FeAu4 (R-3m)

FeAu4 was built from FeCu4 (R-3m) by replacing Cu by Au.

The DFT code relaxed the cell in PBE, with the DFT code's soft PAW datasets, plane waves to 420 eV, Gaussian smearing of 0.1 eV. That geometry also served for r2SCAN. A copy was also relaxed with the machine-learned potential MACE-MPA-0.

Computing times, on virtual CPUs of a shared Intel Xeon (Granite Rapids) server
Method | k-points | One run
PBE | 16×16×16 | 1.7 min on 8 CPUs
r2SCAN | 16×16×16 | 76 s on 12 CPUs
MACE-MPA-0 | n/a | under 1 s on 1 CPU
One run is the wall time to compute the 5-atom cell from scratch, at fixed geometry with those k-points, plus any analysis of its bands, orbitals and charges, which differs between methods.

A machine-learned potential finds that this structure, once disturbed, distorts and gains at least 11 meV per atom. The density of states is a broadened average over interpolated bands, and can be 20% or more from the value at the Fermi level itself. Bulk FeAu4 was computed with parallel spins. At its relaxed geometry under PBE, the lower of two antiparallel starts ends within 15 meV per magnetic atom, so the true order is left open.

Trigonal, R-3m (No. 166, hexagonal axes), with a = 2.896 Å, c = 35.117 Å
Fe 3a (0, 0, 0)
Au 6c (0, 0, 0.3942), 6c (0, 0, 0.2019)

Formation energy (eV/atom): PBE gives 0.087, MACE-MPA-0 gives 0.115
Spin moment per atom (μB): PBE gives 0.60, r2SCAN gives 0.64
Volume per atom (Å³): PBE gives 17.01, MACE-MPA-0 gives 17.10
Bulk modulus (GPa): MACE-MPA-0 gives 128
Density of states at E_F (states/eV per atom): PBE gives 0.60, r2SCAN gives 0.53

It has no band gap in PBE, and the states at the Fermi level are mainly Fe d and Au d. The force field EAM disagrees on the bulk modulus, giving 165 GPa.

The measured saturation moment per atom is 0.52 μB at 5 K (Allia et al., 2001; on samples of about this composition whose sites are disordered; it includes the orbital moment), while PBE gives 0.60 μB.

At 0 K, MACE-MPA-0 finds it unstable, with imaginary vibration in a supercell of 80 atoms (down to 55i cm⁻¹). In PBE it is unstable against its elements.